Relaxed structures: GeSnO4

Hydrostatic pressure was applied to GeSnO4. The atoms and the lattice relaxed at each pressure.

GeSnO4 (C2), unstable to distortion according to a learned potential, relaxed in r2SCAN (VASP):
{"group": "C2", "cell": {"a": 5.367, "b": 9.504, "c": 8.935, "beta": 93.41}, "sites": [["Ge", "4c", 0.1164, 0.3347, 0.1773], ["O", "2a", 0, 0.3859, 0], ["O", "2b", 0, 0.671, 0.5], ["O", "4c", 0.1252, 0.3002, 0.7058], ["O", "4c", 0.1716, 0.6967, 0.8385], ["O", "4c", 0.227, 0.9808, 0.7431], ["Sn", "4c", 0.1146, 0.6591, 0.3017]]}

GeSnO4 (C2), at 2.5 GPa, relaxed in r2SCAN (VASP):
{"group": "C2", "cell": {"a": 5.663, "b": 9.555, "c": 6.47, "beta": 94.96}, "sites": [["Ge", "4c", 0.148, 0.3336, 0.206], ["O", "2a", 0, 0.4368, 0], ["O", "2b", 0, 0.7006, 0.5], ["O", "4c", 0.0972, 0.2762, 0.6829], ["O", "4c", 0.1881, 0.6987, 0.91], ["O", "4c", 0.1917, 0.9726, 0.6819], ["Sn", "4c", 0.1405, 0.6502, 0.2432]]}

GeSnO4 (C2), at 2.5 GPa, relaxed in PBEsol (Quantum ESPRESSO):
{"group": "C2", "cell": {"a": 5.641, "b": 9.561, "c": 6.461, "beta": 95.16}, "sites": [["Ge", "4c", 0.1486, 0.3331, 0.2076], ["O", "2a", 0, 0.437, 0], ["O", "2b", 0, 0.7055, 0.5], ["O", "4c", 0.0994, 0.2778, 0.6802], ["O", "4c", 0.1899, 0.9723, 0.6784], ["O", "4c", 0.1902, 0.6964, 0.9097], ["Sn", "4c", 0.1405, 0.6491, 0.2436]]}

GeSnO4 (C2), at 5 GPa, relaxed in r2SCAN (VASP):
{"group": "C2", "cell": {"a": 5.459, "b": 9.514, "c": 6.421, "beta": 96.09}, "sites": [["Ge", "4c", 0.1548, 0.3346, 0.2088], ["O", "2a", 0, 0.4407, 0], ["O", "2b", 0, 0.6924, 0.5], ["O", "4c", 0.1048, 0.2873, 0.6816], ["O", "4c", 0.1642, 0.9716, 0.6845], ["O", "4c", 0.1958, 0.6943, 0.9108], ["Sn", "4c", 0.1471, 0.6456, 0.2427]]}

GeSnO4 (C2), at 5 GPa, relaxed in PBEsol (Quantum ESPRESSO):
{"group": "C2", "cell": {"a": 5.437, "b": 9.514, "c": 6.408, "beta": 96.53}, "sites": [["Ge", "4c", 0.1562, 0.3336, 0.2113], ["O", "2a", 0, 0.4405, 0], ["O", "2b", 0, 0.6988, 0.5], ["O", "4c", 0.1071, 0.2891, 0.6796], ["O", "4c", 0.163, 0.9714, 0.6799], ["O", "4c", 0.1982, 0.6918, 0.9107], ["Sn", "4c", 0.1473, 0.6445, 0.2434]]}

GeSnO4 (C2), at 7.5 GPa, relaxed in r2SCAN (VASP):
{"group": "C2", "cell": {"a": 5.293, "b": 9.489, "c": 6.376, "beta": 96.7}, "sites": [["Ge", "4c", 0.1599, 0.3356, 0.2113], ["O", "2a", 0, 0.4436, 0], ["O", "2b", 0, 0.686, 0.5], ["O", "4c", 0.1115, 0.2948, 0.6807], ["O", "4c", 0.143, 0.971, 0.6883], ["O", "4c", 0.2027, 0.6914, 0.9113], ["Sn", "4c", 0.1528, 0.6424, 0.2416]]}

GeSnO4 (C2), at 7.5 GPa, relaxed in PBEsol (Quantum ESPRESSO):
{"group": "C2", "cell": {"a": 5.253, "b": 9.487, "c": 6.364, "beta": 97.29}, "sites": [["Ge", "4c", 0.1623, 0.3342, 0.2142], ["O", "2a", 0, 0.4429, 0], ["O", "2b", 0, 0.6934, 0.5], ["O", "4c", 0.1143, 0.2972, 0.6793], ["O", "4c", 0.1386, 0.9709, 0.685], ["O", "4c", 0.2057, 0.6884, 0.911], ["Sn", "4c", 0.1539, 0.6412, 0.2423]]}
